Relaxed structures: Cd3Zn4Te7

In Cd3Zn4Te7, every Te atom was replaced by O, S or Se. Each began in the structure of Cd3Zn4Te7, and the atoms and the lattice relaxed within its symmetry.

Cd3Zn4Te7 (R3m), relaxed in r2SCAN+rVV10:
{"group": "R3m", "cell": {"a": 4.42, "c": 76.487}, "sites": [["Cd", "3a", 0, 0, 0.072], ["Cd", "3a", 0, 0, 0.2131], ["Cd", "3a", 0, 0, 0.9308], ["Te", "3a", 0, 0, 0.1087], ["Te", "3a", 0, 0, 0.2497], ["Te", "3a", 0, 0, 0.391], ["Te", "3a", 0, 0, 0.5322], ["Te", "3a", 0, 0, 0.6793], ["Te", "3a", 0, 0, 0.8205], ["Te", "3a", 0, 0, 0.9675], ["Zn", "3a", 0, 0, 0.3566], ["Zn", "3a", 0, 0, 0.4978], ["Zn", "3a", 0, 0, 0.6449], ["Zn", "3a", 0, 0, 0.786]]}

Cd3Zn4Te7 (R3m), relaxed in HSE06:
{"group": "R3m", "cell": {"a": 4.464, "c": 77.056}, "sites": [["Cd", "3a", 0, 0, 0.0695], ["Cd", "3a", 0, 0, 0.7869], ["Cd", "3a", 0, 0, 0.9281], ["Te", "3a", 0, 0, 0.0328], ["Te", "3a", 0, 0, 0.1794], ["Te", "3a", 0, 0, 0.3207], ["Te", "3a", 0, 0, 0.4675], ["Te", "3a", 0, 0, 0.6088], ["Te", "3a", 0, 0, 0.7502], ["Te", "3a", 0, 0, 0.8914], ["Zn", "3a", 0, 0, 0.214], ["Zn", "3a", 0, 0, 0.3553], ["Zn", "3a", 0, 0, 0.502], ["Zn", "3a", 0, 0, 0.6433]]}

Cd3Zn4Te7 (R3m), relaxed in HSEsol+SOC:
{"group": "R3m", "cell": {"a": 4.407, "c": 76.097}, "sites": [["Cd", "3a", 0, 0, 0.0694], ["Cd", "3a", 0, 0, 0.7868], ["Cd", "3a", 0, 0, 0.9281], ["Te", "3a", 0, 0, 0.0327], ["Te", "3a", 0, 0, 0.1794], ["Te", "3a", 0, 0, 0.3207], ["Te", "3a", 0, 0, 0.4675], ["Te", "3a", 0, 0, 0.6089], ["Te", "3a", 0, 0, 0.7502], ["Te", "3a", 0, 0, 0.8914], ["Zn", "3a", 0, 0, 0.214], ["Zn", "3a", 0, 0, 0.3553], ["Zn", "3a", 0, 0, 0.5021], ["Zn", "3a", 0, 0, 0.6434]]}

Cd3Zn4O7 (R3m), relaxed in r2SCAN+rVV10:
{"group": "R3m", "cell": {"a": 3.322, "c": 58.95}, "sites": [["Cd", "3a", 0, 0, 0.0725], ["Cd", "3a", 0, 0, 0.2125], ["Cd", "3a", 0, 0, 0.9325], ["O", "3a", 0, 0, 0.1096], ["O", "3a", 0, 0, 0.2491], ["O", "3a", 0, 0, 0.3893], ["O", "3a", 0, 0, 0.5293], ["O", "3a", 0, 0, 0.6796], ["O", "3a", 0, 0, 0.8196], ["O", "3a", 0, 0, 0.9695], ["Zn", "3a", 0, 0, 0.3566], ["Zn", "3a", 0, 0, 0.4967], ["Zn", "3a", 0, 0, 0.6465], ["Zn", "3a", 0, 0, 0.7866]]}

Cd3Zn4O7 (R3m), relaxed in HSE06:
{"group": "R3m", "cell": {"a": 3.357, "c": 58.918}, "sites": [["Cd", "3a", 0, 0, 0.0722], ["Cd", "3a", 0, 0, 0.2124], ["Cd", "3a", 0, 0, 0.9319], ["O", "3a", 0, 0, 0.1094], ["O", "3a", 0, 0, 0.2493], ["O", "3a", 0, 0, 0.3897], ["O", "3a", 0, 0, 0.53], ["O", "3a", 0, 0, 0.6796], ["O", "3a", 0, 0, 0.8199], ["O", "3a", 0, 0, 0.9692], ["Zn", "3a", 0, 0, 0.3567], ["Zn", "3a", 0, 0, 0.4969], ["Zn", "3a", 0, 0, 0.6463], ["Zn", "3a", 0, 0, 0.7866]]}

Cd3Zn4O7 (R3m), relaxed in HSEsol+SOC:
{"group": "R3m", "cell": {"a": 3.315, "c": 58.412}, "sites": [["Cd", "3a", 0, 0, 0.0723], ["Cd", "3a", 0, 0, 0.2125], ["Cd", "3a", 0, 0, 0.9321], ["O", "3a", 0, 0, 0.1094], ["O", "3a", 0, 0, 0.2493], ["O", "3a", 0, 0, 0.3896], ["O", "3a", 0, 0, 0.5298], ["O", "3a", 0, 0, 0.6796], ["O", "3a", 0, 0, 0.8198], ["O", "3a", 0, 0, 0.9692], ["Zn", "3a", 0, 0, 0.3566], ["Zn", "3a", 0, 0, 0.4968], ["Zn", "3a", 0, 0, 0.6463], ["Zn", "3a", 0, 0, 0.7866]]}

Cd3Zn4S7 (R3m), relaxed in r2SCAN+rVV10:
{"group": "R3m", "cell": {"a": 3.921, "c": 68.338}, "sites": [["Cd", "3a", 0, 0, 0.0686], ["Cd", "3a", 0, 0, 0.7872], ["Cd", "3a", 0, 0, 0.9278], ["S", "3a", 0, 0, 0.0317], ["S", "3a", 0, 0, 0.1798], ["S", "3a", 0, 0, 0.3205], ["S", "3a", 0, 0, 0.4689], ["S", "3a", 0, 0, 0.6096], ["S", "3a", 0, 0, 0.7505], ["S", "3a", 0, 0, 0.891], ["Zn", "3a", 0, 0, 0.2138], ["Zn", "3a", 0, 0, 0.3545], ["Zn", "3a", 0, 0, 0.5027], ["Zn", "3a", 0, 0, 0.6434]]}

Cd3Zn4S7 (R3m), relaxed in HSE06:
{"group": "R3m", "cell": {"a": 3.963, "c": 68.688}, "sites": [["Cd", "3a", 0, 0, 0.072], ["Cd", "3a", 0, 0, 0.2128], ["Cd", "3a", 0, 0, 0.931], ["S", "3a", 0, 0, 0.1089], ["S", "3a", 0, 0, 0.2496], ["S", "3a", 0, 0, 0.3907], ["S", "3a", 0, 0, 0.5316], ["S", "3a", 0, 0, 0.6795], ["S", "3a", 0, 0, 0.8204], ["S", "3a", 0, 0, 0.968], ["Zn", "3a", 0, 0, 0.3566], ["Zn", "3a", 0, 0, 0.4975], ["Zn", "3a", 0, 0, 0.6453], ["Zn", "3a", 0, 0, 0.7862]]}

Cd3Zn4S7 (R3m), relaxed in HSEsol+SOC:
{"group": "R3m", "cell": {"a": 3.915, "c": 67.927}, "sites": [["Cd", "3a", 0, 0, 0.0689], ["Cd", "3a", 0, 0, 0.7871], ["Cd", "3a", 0, 0, 0.928], ["S", "3a", 0, 0, 0.032], ["S", "3a", 0, 0, 0.1797], ["S", "3a", 0, 0, 0.3205], ["S", "3a", 0, 0, 0.4685], ["S", "3a", 0, 0, 0.6094], ["S", "3a", 0, 0, 0.7504], ["S", "3a", 0, 0, 0.8911], ["Zn", "3a", 0, 0, 0.2138], ["Zn", "3a", 0, 0, 0.3547], ["Zn", "3a", 0, 0, 0.5025], ["Zn", "3a", 0, 0, 0.6434]]}

Cd3Zn4Se7 (R3m), relaxed in r2SCAN+rVV10:
{"group": "R3m", "cell": {"a": 4.11, "c": 71.419}, "sites": [["Cd", "3a", 0, 0, 0.0721], ["Cd", "3a", 0, 0, 0.213], ["Cd", "3a", 0, 0, 0.9312], ["Se", "3a", 0, 0, 0.1089], ["Se", "3a", 0, 0, 0.2496], ["Se", "3a", 0, 0, 0.3906], ["Se", "3a", 0, 0, 0.5315], ["Se", "3a", 0, 0, 0.6794], ["Se", "3a", 0, 0, 0.8203], ["Se", "3a", 0, 0, 0.968], ["Zn", "3a", 0, 0, 0.3566], ["Zn", "3a", 0, 0, 0.4975], ["Zn", "3a", 0, 0, 0.6452], ["Zn", "3a", 0, 0, 0.7861]]}

Cd3Zn4Se7 (R3m), relaxed in HSEsol+SOC:
{"group": "R3m", "cell": {"a": 4.102, "c": 71.017}, "sites": [["Cd", "3a", 0, 0, 0.0691], ["Cd", "3a", 0, 0, 0.787], ["Cd", "3a", 0, 0, 0.928], ["Se", "3a", 0, 0, 0.0323], ["Se", "3a", 0, 0, 0.1795], ["Se", "3a", 0, 0, 0.3206], ["Se", "3a", 0, 0, 0.4681], ["Se", "3a", 0, 0, 0.6092], ["Se", "3a", 0, 0, 0.7503], ["Se", "3a", 0, 0, 0.8912], ["Zn", "3a", 0, 0, 0.2139], ["Zn", "3a", 0, 0, 0.3549], ["Zn", "3a", 0, 0, 0.5024], ["Zn", "3a", 0, 0, 0.6434]]}
